Relaxed structures: Zn13Al2

One point defect at a time was put into Zn13Al2: Zn vacancy (6-fold site); Al interstitial; H interstitial. The perfect cell has 30 atoms. Its lattice was held, and the atoms relaxed.

Zn13Al2 (R-3m), relaxed in r2SCAN:
{"group": "R-3m", "cell": {"a": 7.084, "c": 17.207}, "sites": [["Al", "6c", 0, 0, 0.2665], ["Zn", "3a", 0, 0, 0], ["Zn", "18h", 0.0881, 0.5441, 0.8016], ["Zn", "18h", 0.0933, 0.5467, 0.0637]]}

Zn13Al2 (R-3m), relaxed in PBEsol:
{"group": "R-3m", "cell": {"a": 7.039, "c": 17.165}, "sites": [["Al", "6c", 0, 0, 0.2662], ["Zn", "3a", 0, 0, 0], ["Zn", "18h", 0.0882, 0.5441, 0.8012], ["Zn", "18h", 0.0931, 0.5465, 0.0637]]}

Zn13Al2 (R-3m), relaxed in r2SCAN+D4:
{"group": "R-3m", "cell": {"a": 7.05, "c": 17.147}, "sites": [["Al", "6c", 0, 0, 0.2665], ["Zn", "3a", 0, 0, 0], ["Zn", "18h", 0.0882, 0.5441, 0.8015], ["Zn", "18h", 0.0932, 0.5466, 0.0637]]}

A neutral Zn vacancy (6-fold site) in Zn13Al2 (R-3m), 30-atom cell, relaxed in r2SCAN:
{"group": "R-3m", "cell": {"a": 7.084, "c": 34.414}, "sites": [["Al", "6c", 0, 0, 0.1338], ["Al", "6c", 0, 0, 0.3665], ["Zn", "3b", 0, 0, 0.5], ["Zn", "18h", 0.0894, 0.5447, 0.0997], ["Zn", "18h", 0.0909, 0.5455, 0.599], ["Zn", "18h", 0.0926, 0.5463, 0.9678], ["Zn", "18h", 0.093, 0.5465, 0.4681]]}

A neutral Zn vacancy (6-fold site) in Zn13Al2 (R-3m), 30-atom cell, relaxed in PBEsol:
{"group": "R-3m", "cell": {"a": 7.039, "c": 34.329}, "sites": [["Al", "6c", 0, 0, 0.1336], ["Al", "6c", 0, 0, 0.3667], ["Zn", "3b", 0, 0, 0.5], ["Zn", "18h", 0.0894, 0.5447, 0.0999], ["Zn", "18h", 0.0908, 0.5454, 0.5992], ["Zn", "18h", 0.0924, 0.5462, 0.9678], ["Zn", "18h", 0.0928, 0.5464, 0.4681]]}

A neutral Zn vacancy (6-fold site) in Zn13Al2 (R-3m), 30-atom cell, relaxed in r2SCAN+D4:
{"group": "R-3m", "cell": {"a": 7.05, "c": 34.294}, "sites": [["Al", "6c", 0, 0, 0.1337], ["Al", "6c", 0, 0, 0.3666], ["Zn", "3b", 0, 0, 0.5], ["Zn", "18h", 0.0894, 0.5447, 0.0998], ["Zn", "18h", 0.0912, 0.5456, 0.5991], ["Zn", "18h", 0.0925, 0.5463, 0.9678], ["Zn", "18h", 0.0929, 0.5464, 0.4681]]}

A neutral Al interstitial in Zn13Al2 (R-3m), 30-atom cell, relaxed in r2SCAN:
{"group": "R-3m", "cell": {"a": 7.084, "c": 34.414}, "sites": [["Al", "3b", 0, 0, 0.5], ["Al", "6c", 0, 0, 0.1156], ["Al", "6c", 0, 0, 0.381], ["Zn", "6c", 0, 0, 0.2496], ["Zn", "18h", 0.0807, 0.5404, 0.2229], ["Zn", "18h", 0.091, 0.5455, 0.8493], ["Zn", "18h", 0.0921, 0.546, 0.3502], ["Zn", "18h", 0.0961, 0.548, 0.7152]]}

A neutral Al interstitial in Zn13Al2 (R-3m), 30-atom cell, relaxed in PBEsol:
{"group": "R-3m", "cell": {"a": 7.039, "c": 34.329}, "sites": [["Al", "3a", 0, 0, 0], ["Al", "6c", 0, 0, 0.1192], ["Al", "6c", 0, 0, 0.3842], ["Zn", "6c", 0, 0, 0.2504], ["Zn", "18h", 0.0804, 0.5402, 0.7231], ["Zn", "18h", 0.0911, 0.5455, 0.3497], ["Zn", "18h", 0.0924, 0.5462, 0.8505], ["Zn", "18h", 0.0959, 0.548, 0.2151]]}

A neutral Al interstitial in Zn13Al2 (R-3m), 30-atom cell, relaxed in r2SCAN+D4:
{"group": "R-3m", "cell": {"a": 7.05, "c": 34.294}, "sites": [["Al", "3b", 0, 0, 0.5], ["Al", "6c", 0, 0, 0.1156], ["Al", "6c", 0, 0, 0.381], ["Zn", "6c", 0, 0, 0.2496], ["Zn", "18h", 0.0808, 0.5404, 0.223], ["Zn", "18h", 0.0911, 0.5455, 0.8494], ["Zn", "18h", 0.0921, 0.5461, 0.3502], ["Zn", "18h", 0.096, 0.548, 0.7153]]}

A neutral H interstitial in Zn13Al2 (R-3m), 30-atom cell, relaxed in r2SCAN:
{"group": "R-3m", "cell": {"a": 7.084, "c": 34.414}, "sites": [["Al", "6c", 0, 0, 0.1176], ["Al", "6c", 0, 0, 0.3834], ["H", "3b", 0, 0, 0.5], ["Zn", "6c", 0, 0, 0.2511], ["Zn", "18h", 0.0872, 0.5436, 0.3489], ["Zn", "18h", 0.0923, 0.5461, 0.8502], ["Zn", "18h", 0.0925, 0.5463, 0.2173], ["Zn", "18h", 0.093, 0.5465, 0.7186]]}

A neutral H interstitial in Zn13Al2 (R-3m), 30-atom cell, relaxed in PBEsol:
{"group": "R-3m", "cell": {"a": 7.039, "c": 34.329}, "sites": [["Al", "6c", 0, 0, 0.1168], ["Al", "6c", 0, 0, 0.3824], ["H", "3a", 0, 0, 0], ["Zn", "6c", 0, 0, 0.2491], ["Zn", "18h", 0.0874, 0.5437, 0.8492], ["Zn", "18h", 0.0917, 0.5459, 0.3503], ["Zn", "18h", 0.0921, 0.5461, 0.7175], ["Zn", "18h", 0.0928, 0.5464, 0.2185]]}

A neutral H interstitial in Zn13Al2 (R-3m), 30-atom cell, relaxed in r2SCAN+D4:
{"group": "R-3m", "cell": {"a": 7.05, "c": 34.294}, "sites": [["Al", "6c", 0, 0, 0.1176], ["Al", "6c", 0, 0, 0.3833], ["H", "3b", 0, 0, 0.5], ["Zn", "6c", 0, 0, 0.251], ["Zn", "18h", 0.0874, 0.5437, 0.349], ["Zn", "18h", 0.0921, 0.546, 0.8502], ["Zn", "18h", 0.0923, 0.5462, 0.2174], ["Zn", "18h", 0.0929, 0.5465, 0.7186]]}
